Relaxed structures: Y2Tl5In

One point defect at a time was put into Y2Tl5In: In vacancy; Tl vacancy (next to 2 In, 6 Tl and 4 Y). The perfect cell has 32 atoms. Its lattice was held, and the atoms relaxed.

Y2Tl5In (I4/mmm), relaxed in r2SCAN:
{"group": "I4/mmm", "cell": {"a": 6.702, "c": 9.326}, "sites": [["In", "2a", 0, 0, 0], ["Tl", "2b", 0, 0, 0.5], ["Tl", "8f", 0.25, 0.25, 0.25], ["Y", "4c", 0, 0.5, 0]]}

A neutral In vacancy in Y2Tl5In (I4/mmm), 32-atom cell, relaxed in PBE:
{"group": "I4/mmm", "cell": {"a": 9.566, "c": 18.858}, "sites": [["In", "2a", 0, 0, 0], ["In", "4d", 0, 0.5, 0.25], ["Tl", "4c", 0, 0.5, 0], ["Tl", "4e", 0, 0, 0.2513], ["Tl", "16n", 0, 0.2434, 0.3802], ["Tl", "16n", 0, 0.2515, 0.1265], ["Y", "8f", 0.25, 0.25, 0.25], ["Y", "8h", 0.2433, 0.2433, 0]]}

A neutral In vacancy in Y2Tl5In (I4/mmm), 32-atom cell, relaxed in r2SCAN:
{"group": "I4/mmm", "cell": {"a": 9.478, "c": 18.651}, "sites": [["In", "2a", 0, 0, 0], ["In", "4d", 0, 0.5, 0.25], ["Tl", "4c", 0, 0.5, 0], ["Tl", "4e", 0, 0, 0.2507], ["Tl", "16n", 0, 0.2431, 0.3797], ["Tl", "16n", 0, 0.2518, 0.1262], ["Y", "8f", 0.25, 0.25, 0.25], ["Y", "8h", 0.2445, 0.2445, 0]]}

A neutral Tl vacancy (next to 2 In, 6 Tl and 4 Y) in Y2Tl5In (I4/mmm), 32-atom cell, relaxed in PBE:
{"group": "C2/m", "cell": {"a": 21.146, "b": 9.566, "c": 9.566, "beta": 116.9}, "sites": [["In", "4i", 0.1227, 0, 0.382], ["In", "4i", 0.1234, 0.5, 0.8743], ["Tl", "2a", 0, 0, 0], ["Tl", "2b", 0, 0.5, 0], ["Tl", "2d", 0, 0.5, 0.5], ["Tl", "4e", 0.25, 0.25, 0], ["Tl", "4f", 0.25, 0.25, 0.5], ["Tl", "4i", 0.1207, 0, 0.8559], ["Tl", "4i", 0.1238, 0.5, 0.3729], ["Tl", "4i", 0.2451, 0, 0.2438], ["Tl", "4i", 0.2485, 0.5, 0.2487], ["Tl", "8j", 0.0008, 0.2393, 0.2638], ["Y", "8j", 0.1236, 0.2487, 0.1225], ["Y", "8j", 0.1278, 0.2559, 0.628]]}

A neutral Tl vacancy (next to 2 In, 6 Tl and 4 Y) in Y2Tl5In (I4/mmm), 32-atom cell, relaxed in r2SCAN:
{"group": "C2/m", "cell": {"a": 20.921, "b": 9.478, "c": 9.478, "beta": 116.94}, "sites": [["In", "4i", 0.1227, 0, 0.3805], ["In", "4i", 0.1232, 0.5, 0.8743], ["Tl", "2a", 0, 0, 0], ["Tl", "2b", 0, 0.5, 0], ["Tl", "2d", 0, 0.5, 0.5], ["Tl", "4e", 0.25, 0.25, 0], ["Tl", "4f", 0.25, 0.25, 0.5], ["Tl", "4i", 0.1208, 0, 0.8573], ["Tl", "4i", 0.1236, 0.5, 0.3725], ["Tl", "4i", 0.2456, 0, 0.2443], ["Tl", "4i", 0.249, 0.5, 0.2493], ["Tl", "8j", 0.0008, 0.2386, 0.2631], ["Y", "8j", 0.1237, 0.2491, 0.1225], ["Y", "8j", 0.1274, 0.2554, 0.6277]]}
